Relaxed structures: TiMo

Films of TiMo with (010) faces were cut to different thicknesses. Each has the bulk's composition, and bare surfaces. Indices refer to the conventional cell of the ordered crystal (Cmmm). On the cubic axes of the simpler crystal in which Ti and Mo aren't told apart, (010) is of the type {110}. The in-plane lattice was held at the bulk's, and all atoms relaxed.

The (010) surface of TiMo (Cmmm), 14.0 Å film, relaxed in PBE (Quantum ESPRESSO):
12
Lattice="4.3034 0 0 0 3.1742 0 0 0 24.6683" pbc="T T F"
Ti 2.152 0 6.504
Mo 0 1.587 6.704
Ti 2.152 1.587 8.788
Mo 0 0 8.888
Ti 2.152 0 11.156
Mo 0 1.587 11.172
Mo 0 0 13.496
Ti 2.152 1.587 13.512
Mo 0 1.587 15.781
Ti 2.152 0 15.88
Mo 0 0 17.965
Ti 2.152 1.587 18.164
